Relaxed structures: Na2PbI4

The Na and Pb atoms of Na2PbI4 were arranged in different patterns on the sites that they share. All patterns used one cell of 14 atoms with 6 of these sites, and the atoms and the lattice relaxed.

Na2PbI4 (Cmmm), relaxed in PBEsol (VASP):
{"group": "Cmmm", "cell": {"a": 9.03, "b": 12.857, "c": 4.536}, "sites": [["I", "4g", 0.2478, 0, 0], ["I", "4j", 0, 0.2504, 0.5], ["Na", "4e", 0.25, 0.25, 0], ["Pb", "2c", 0, 0.5, 0.5]]}

Na2PbI4 (Imma), Imma order with 62% unlike pairs, relaxed in PBEsol (VASP):
{"group": "Imma", "cell": {"a": 9.082, "b": 12.549, "c": 9.125}, "sites": [["I", "4e", 0, 0.25, 0.4801], ["I", "4e", 0, 0.25, 0.997], ["I", "8g", 0.25, 0.009, 0.75], ["Na", "4b", 0, 0, 0.5], ["Na", "4c", 0.25, 0.25, 0.25], ["Pb", "4a", 0, 0, 0]]}

Na2PbI4 (Imma), Imma order with 62% unlike pairs, relaxed in r2SCAN (VASP):
{"group": "Imma", "cell": {"a": 9.202, "b": 12.692, "c": 9.244}, "sites": [["I", "4e", 0, 0.25, 0.4787], ["I", "4e", 0, 0.25, 0.9999], ["I", "8g", 0.25, 0.0067, 0.75], ["Na", "4b", 0, 0, 0.5], ["Na", "4c", 0.25, 0.25, 0.25], ["Pb", "4a", 0, 0, 0]]}

Na2PbI4 (P2/m), relaxed in HSE06 (VASP):
{"group": "P2/m", "cell": {"a": 7.898, "b": 4.642, "c": 7.924, "beta": 106.33}, "sites": [["I", "2m", 0.2658, 0, 0.2696], ["I", "2n", 0.2492, 0.5, 0.7639], ["Na", "1c", 0, 0, 0.5], ["Na", "1h", 0.5, 0.5, 0.5], ["Pb", "1d", 0.5, 0, 0]]}

Na2PbI4 (P2/m), relaxed in PBEsol (VASP):
{"group": "P2/m", "cell": {"a": 7.763, "b": 4.56, "c": 7.81, "beta": 107.0}, "sites": [["I", "2m", 0.2606, 0, 0.2645], ["I", "2n", 0.2439, 0.5, 0.7627], ["Na", "1c", 0, 0, 0.5], ["Na", "1h", 0.5, 0.5, 0.5], ["Pb", "1d", 0.5, 0, 0]]}

Na2PbI4 (P2/m), relaxed in r2SCAN (VASP):
{"group": "P2/m", "cell": {"a": 7.857, "b": 4.618, "c": 7.886, "beta": 106.9}, "sites": [["I", "2m", 0.2621, 0, 0.2667], ["I", "2n", 0.245, 0.5, 0.7595], ["Na", "1c", 0, 0, 0.5], ["Na", "1h", 0.5, 0.5, 0.5], ["Pb", "1d", 0.5, 0, 0]]}

Na2PbI4 (Imma), Imma order with 46% unlike pairs, relaxed in HSE06 (VASP):
{"group": "Imma", "cell": {"a": 9.349, "b": 9.386, "c": 12.679}, "sites": [["I", "8h", 0, 0.0163, 0.2515], ["I", "8i", 0.2446, 0.25, 0.9933], ["Na", "4b", 0, 0, 0.5], ["Na", "4c", 0.25, 0.25, 0.25], ["Pb", "4a", 0, 0, 0]]}

Na2PbI4 (Imma), Imma order with 46% unlike pairs, relaxed in PBEsol (VASP):
{"group": "Imma", "cell": {"a": 9.179, "b": 9.187, "c": 12.53}, "sites": [["I", "8h", 0, 0.0116, 0.2482], ["I", "8i", 0.2473, 0.25, 0.5088], ["Na", "4a", 0, 0, 0], ["Na", "4c", 0.25, 0.25, 0.25], ["Pb", "4b", 0, 0, 0.5]]}

Na2PbI4 (Imma), Imma order with 46% unlike pairs, relaxed in r2SCAN (VASP):
{"group": "Imma", "cell": {"a": 9.27, "b": 9.31, "c": 12.653}, "sites": [["I", "8h", 0, 0.0133, 0.252], ["I", "8i", 0.2486, 0.25, 0.9932], ["Na", "4b", 0, 0, 0.5], ["Na", "4c", 0.25, 0.25, 0.25], ["Pb", "4a", 0, 0, 0]]}
